Computed properties of KSnAs (P3m1)

KSnAs was modelled from NaSnAs (P3m1) by replacing Na by K.

VASP relaxed the cell in r2SCAN, with PBE PAW potentials (K_sv, As, Sn_d), a 450 eV cutoff, Gaussian smearing of 0.02 eV. A copy was also relaxed with the hybrid HSE06 (VASP).

Computing times, on virtual CPUs of a shared Intel Xeon server
Method | k-points | One run
r2SCAN (VASP) | 8×8×5 | 56 s on 1 CPU
HSE06 (VASP) | 4×4×3 | 4.6 min on 1 CPU
RPA@r2SCAN (VASP) | n/a | 56 min on 8 CPUs
One run is the wall time to compute the 3-atom cell from scratch, at fixed geometry with those k-points, plus any analysis of its bands, orbitals and charges, which differs between methods. Semilocal runs correct the energies, forces and stresses of HSE06 (VASP) for a coarse k-mesh, and a single run's time leaves them out. The RPA's time for a cell covers about twenty starts of its program, on the primitive cell and several k-meshes, which count as one run.

A mobility here is the drift mobility that phonons alone allow, with no impurities, defects or alloy disorder; a Hall mobility can be 0.6 to 2 times that. It is from the Boltzmann equation at the r2SCAN geometry, with bands fitted to a separate HSE06 run and spin–orbit coupling added. The phonons and couplings are PBEsol's, as the program for them takes no meta-GGA. The phonons are adjusted to match the speeds of sound and zone-centre vibrations of r2SCAN (VASP), and PBEsol's permittivity is lowered by a rule tuned to measured ones. In tests with r2SCAN the mobility was 0.7 to 1.2 times the highest measured one for the purest crystals (Si, Ge, GaAs and InP). Across 33 crystals this ratio was typically 1.3, as it was with PBEsol, and between 0.8 and 5 in four cases out of five. A change of under about 10% can be numerical. The HSE06 k-mesh is coarse, which can put its gap about 0.05 eV off.

{"space_group": "P3m1 (No. 156)", "abc_angstrom": [4.131, 4.131, 6.468], "angles": [90, 90, 120], "sites": [["K", "1a", 0, 0, 0.006], ["As", "1c", 0.6667, 0.3333, 0.6543], ["Sn", "1b", 0.3333, 0.6667, 0.4492]]}

Property | Method and value
Band gap (eV) | r2SCAN gives 0.70, HSE06 gives 0.93
Formation energy (eV/atom) | r2SCAN gives −0.488, HSE06 gives −0.428
Volume per atom (Å³) | r2SCAN gives 31.86, HSE06 gives 31.96
Electron mobility at 300 K (mean over directions), in cm²/(V s) | r2SCAN gives 1374

In r2SCAN the valence edge is mainly As p and Sn p; the conduction edge is mainly Sn p and As s. All-electron PBEsol in the program FLEUR disagrees on the band gap, giving 0.36 eV. Local-orbital LDA in the program SIESTA disagrees on the band gap, giving 0.39 eV.

A sample of this composition has been made, with a cell that fits P63mc (Arguilla et al., 2017).

At 0 K, r2SCAN finds no imaginary vibration at the zone centre. The RPA's numerical error is about 5 meV per atom in a crystal with a clear gap and 15 in one without, or at times three times that, so it doesn't resolve smaller differences. In RPA@r2SCAN (VASP), at the r2SCAN geometry, this crystal's formation energy from the elements is −0.457 eV/atom.